Relaxed structures: VSiC2

A uniaxial stress strained VSiC2 along [1-100]. Positive strain is tensile. Indices refer to the conventional cell of the ordered crystal (P63mc). The atoms and the rest of the lattice relaxed, so that the only stress is the imposed one.

VSiC2 (P63mc), -0.75% uniaxial strain along [1-100], relaxed in r2SCAN (VASP):
{"group": "Cmc2_1", "cell": {"a": 3.105, "b": 5.327, "c": 10.521}, "sites": [["C", "4a", 0, 0.0009, 0.4934], ["C", "4a", 0, 0.3343, 0.7556], ["Si", "4a", 0, 0.0001, 0.8107], ["V", "4a", 0, 0.3352, 0.5643]]}

VSiC2 (P63mc), -0.75% uniaxial strain along [1-100], relaxed in PBEsol (VASP):
{"group": "Cmc2_1", "cell": {"a": 3.095, "b": 5.309, "c": 10.492}, "sites": [["C", "4a", 0, 0.0007, 0.4939], ["C", "4a", 0, 0.3345, 0.7547], ["Si", "4a", 0, 0.0002, 0.8105], ["V", "4a", 0, 0.3351, 0.5648]]}

VSiC2 (P63mc), -1.5% uniaxial strain along [1-100], relaxed in r2SCAN (VASP):
{"group": "Cmc2_1", "cell": {"a": 3.112, "b": 5.287, "c": 10.535}, "sites": [["C", "4a", 0, 0.0014, 0.4932], ["C", "4a", 0, 0.3355, 0.7556], ["Si", "4a", 0, 0.0003, 0.8107], ["V", "4a", 0, 0.3368, 0.5645]]}

VSiC2 (P63mc), -1.5% uniaxial strain along [1-100], relaxed in PBEsol (VASP):
{"group": "Cmc2_1", "cell": {"a": 3.102, "b": 5.269, "c": 10.507}, "sites": [["C", "4a", 0, 0.0014, 0.4937], ["C", "4a", 0, 0.3358, 0.7547], ["Si", "4a", 0, 0.0004, 0.8106], ["V", "4a", 0, 0.337, 0.565]]}

VSiC2 (P63mc), -2.25% uniaxial strain along [1-100], relaxed in r2SCAN (VASP):
{"group": "Cmc2_1", "cell": {"a": 3.119, "b": 5.246, "c": 10.548}, "sites": [["C", "4a", 0, 0.0022, 0.493], ["C", "4a", 0, 0.3367, 0.7556], ["Si", "4a", 0, 0.0006, 0.8108], ["V", "4a", 0, 0.3388, 0.5647]]}

VSiC2 (P63mc), -2.25% uniaxial strain along [1-100], relaxed in PBEsol (VASP):
{"group": "Cmc2_1", "cell": {"a": 3.11, "b": 5.229, "c": 10.52}, "sites": [["C", "4a", 0, 0.0023, 0.4935], ["C", "4a", 0, 0.337, 0.7547], ["Si", "4a", 0, 0.0005, 0.8107], ["V", "4a", 0, 0.3391, 0.5652]]}

VSiC2 (P63mc), -2.25% uniaxial strain along [1-100], other dimensions held, relaxed in r2SCAN (VASP):
{"group": "Cmc2_1", "cell": {"a": 3.099, "b": 5.246, "c": 10.507}, "sites": [["C", "4a", 0, 0.0018, 0.4929], ["C", "4a", 0, 0.3359, 0.7556], ["Si", "4a", 0, 0.0003, 0.8108], ["V", "4a", 0, 0.3377, 0.5648]]}

VSiC2 (P63mc), -2.25% uniaxial strain along [1-100], other dimensions held, relaxed in PBEsol (VASP):
{"group": "Cmc2_1", "cell": {"a": 3.088, "b": 5.229, "c": 10.476}, "sites": [["C", "4a", 0, 0.0019, 0.4934], ["C", "4a", 0, 0.3361, 0.7547], ["Si", "4a", 0, 0.0003, 0.8107], ["V", "4a", 0, 0.3378, 0.5652]]}
